Y2CuTe (Cmcm)

The starting structure is a calculated one from the Alexandria database (agm005628741).

Structure relaxed by r2SCAN in our DFT code. Also run on that structure: the hybrid HSE06 (our DFT code). Relaxed separately: PBEsol (our DFT code) and the machine-learned potential PET-OMat-S.

Computing times, on virtual CPUs of a shared AMD EPYC server
Method | k-points | One run
r2SCAN (our DFT code) | 9×9×3 | 82 s on 1 CPU
r2SCAN (VASP) | 9×9×3 | not given
PBEsol (our DFT code) | 9×9×3 | 62 s on 1 CPU
TASK (VASP) | 9×9×3 | not given
r2SCAN+SOC (our DFT code) | 9×9×3 | 72 s on 4 CPUs
HSE06 (our DFT code) | 9×9×3 | 63 s on 8 CPUs
PET-OMat-S | n/a | under 1 s on 1 CPU
One run is the wall time to compute the 8-atom cell from scratch, at fixed geometry with those k-points, plus any analysis of its bands, orbitals and charges, which differs between methods.

HSE06 tends to make a metal's bands too wide and its moments too large, so a GGA is often nearer to measurement. The density of states is a broadened average over interpolated bands, and can be 20% or more from the value at the Fermi level itself.

The crystal is orthorhombic (Cmcm). Its primitive cell in JSON:
{"lattice_angstrom": [[4.0961, 0.0, 0.0], [0.0, 0.0, 4.3817], [2.048, -11.3866, 0.0]], "species": ["Cu", "Cu", "Y", "Y", "Y", "Y", "Te", "Te"], "fractional": [[0.4668, 0.75, 0.0664], [0.5332, 0.25, 0.9336], [0.0577, 0.75, 0.8846], [0.9423, 0.25, 0.1154], [0.3384, 0.75, 0.3232], [0.6616, 0.25, 0.6768], [0.1946, 0.75, 0.6108], [0.8054, 0.25, 0.3892]]}

Formation energy (eV/atom): r2SCAN gives −0.891, PBEsol gives −0.795, PET-OMat-S gives −0.785
Volume per atom (Å³): r2SCAN gives 25.55, PBEsol gives 24.48, PET-OMat-S gives 25.57
Bulk modulus (GPa): PBEsol gives 70, PET-OMat-S gives 62
Density of states at E_F (states/eV per atom): r2SCAN gives 0.55, HSE06 gives 0.42, PBEsol gives 0.62
Shear modulus (GPa): PBEsol gives 33, PET-OMat-S gives 25
Debye temperature from elasticity (K): PBEsol gives 264, PET-OMat-S gives 233
Highest phonon at Γ (cm⁻¹): PBEsol gives 183, PET-OMat-S gives 174

It has no band gap in r2SCAN. It has none in HSE06 either.

At 0 K, PBEsol finds no imaginary vibration at the zone centre.